Relaxed structures: SnSiO4

In SnSiO4 at 1.5 GPa, every Sn atom was replaced by Ti, Ge, Zr or Hf. Each began in the structure of SnSiO4, and the atoms and the lattice relaxed at 1.5 GPa within its symmetry.

GeSiO4 (F-43m), at 1.5 GPa, relaxed in PBEsol (VASP):
{"group": "F-43m", "cell": {"a": 7.655}, "sites": [["Ge", "4b", 0, 0, 0.5], ["O", "16e", 0.1289, 0.1289, 0.6289], ["Si", "4d", 0.25, 0.25, 0.75]]}

ZrSiO4 (F-43m), at 1.5 GPa, relaxed in PBEsol (VASP):
{"group": "F-43m", "cell": {"a": 8.215}, "sites": [["O", "16e", 0.136, 0.136, 0.636], ["Si", "4d", 0.25, 0.25, 0.75], ["Zr", "4b", 0, 0, 0.5]]}

HfSiO4 (F-43m), at 1.5 GPa, relaxed in PBEsol (VASP):
{"group": "F-43m", "cell": {"a": 8.165}, "sites": [["Hf", "4b", 0, 0, 0.5], ["O", "16e", 0.1354, 0.1354, 0.6354], ["Si", "4d", 0.25, 0.25, 0.75]]}
